Relaxed structures: Bi2Se3O10

One point defect at a time was put into Bi2Se3O10: O vacancy (site 2 of 5); Se vacancy (4-fold site). The perfect cell has 30 atoms. Its lattice was held, and the atoms relaxed.

A neutral O vacancy (site 2 of 5) in Bi2Se3O10 (C2/c), 30-atom cell, relaxed in PBE (VASP):
29
Lattice="-7.8814 0 0 0 3.0199 -7.5315 3.9407 -8.0847 -0.0081" pbc="T T T"
O -3.274 -1.777 -7.342
Se 0.531 0.805 -7.339
O -2.179 2.506 -7.074
O 2.078 -2.356 -6.639
Bi -1.366 -2.632 -6.429
O -4.015 0.942 -6.069
O 0.967 0.23 -5.767
Se 0.847 -5.793 -5.679
O -2.954 -3.924 -5.495
O -0.06 -4.441 -5.28
Bi -5.192 -0.855 -4.821
O -1.744 -1.267 -4.556
O 1.8 -6.03 -4.32
Se -3.366 -4.502 -3.92
O 0.829 -1.794 -3.806
O -4.701 -3.31 -3.58
Se -0.532 -0.644 -3.527
O -5.638 0.945 -3.364
O -2.188 -3.854 -2.863
Bi 1.322 -4.019 -2.688
O -3.979 -0.724 -2.324
Se -0.563 -7.171 -2.067
O -0.992 -1.218 -1.956
O 2.774 -5.465 -1.73
Bi -2.732 -2.349 -1.139
O -6.094 -2.799 -0.851
O -1.543 -7.24 -0.654
O -0.773 -3.362 -0.184
Se -4.592 -5.975 -0.147

A neutral Se vacancy (4-fold site) in Bi2Se3O10 (C2/c), 30-atom cell, relaxed in PBE (VASP):
{"group": "C2", "cell": {"a": 16.169, "b": 7.881, "c": 8.114, "beta": 111.79}, "sites": [["Bi", "4c", 0.1667, 0.3549, 0.9061], ["Bi", "4c", 0.1854, 0.6634, 0.3893], ["O", "4c", 0.0207, 0.2774, 0.6819], ["O", "4c", 0.0639, 0.6522, 0.0465], ["O", "4c", 0.089, 0.4878, 0.078], ["O", "4c", 0.0916, 0.5185, 0.5472], ["O", "4c", 0.1195, 0.1375, 0.0202], ["O", "4c", 0.1311, 0.8785, 0.512], ["O", "4c", 0.1903, 0.2223, 0.3743], ["O", "4c", 0.2018, 0.7834, 0.8611], ["O", "4c", 0.2062, 0.1092, 0.7672], ["O", "4c", 0.208, 0.9082, 0.2632], ["Se", "2b", 0, 0.3992, 0.5], ["Se", "4c", 0.1268, 0.0698, 0.2286], ["Se", "4c", 0.1332, 0.9315, 0.7215]]}
